La2FeCoSi2 (P-4m2)

The starting structure is that of LaFeSi (P4/nmm), with half of the Fe replaced by Co in one ordered arrangement.

Method
Quantum ESPRESSO relaxed the cell in PBEsol, with GBRV 1.5 ultrasoft PBEsol pseudopotentials, cutoffs of 40 Ry for the orbitals and 320 Ry for the density, and Gaussian smearing of 0.1 eV. A copy was also relaxed with the machine-learned potential PET-OMat-S.

Computing times, on virtual CPUs of a shared server
Method | k-points | One run
PBEsol (Quantum ESPRESSO) | 9×9×5 | 98 s on 4 CPUs
LAK (VASP) | 9×9×5 | not given
PET-OMat-S | n/a | under 1 s on 1 CPU
One run is the wall time to compute the 6-atom cell from scratch, at fixed geometry with those k-points, plus any analysis of its bands, orbitals and charges, which differs between methods.

The density of states is a broadened average over interpolated bands, and can be 20% or more from the value at the Fermi level itself. The properties listed below are for a state with no moment on Co or Fe. A review of the runs doubts the density of states, as the average over energy may be far from the value at the Fermi level itself, and can even change the other way.

Structure
The crystal is tetragonal, P-4m2 (No. 115), with a = 3.985 Å, c = 7.221 Å. Its sites are Si 2g (1/2, 0, 0.159); Fe 1a (0, 0, 0); Co 1b (1/2, 1/2, 0); La 2g (0, 1/2, 0.313).

Stability
At 0 K, PET-OMat-S finds no imaginary vibration in a supercell of 24 atoms.

Properties
Property | PBEsol | PET-OMat-S
Formation energy (eV/atom) | −0.680 | −0.633
Volume per atom (Å³) | 19.11 | 19.89
Bulk modulus (GPa) | n/a | 71
Density of states at E_F (states/eV per atom) | 0.48 | n/a

It has no band gap in PBEsol, and the states at the Fermi level are mainly La d and Fe d.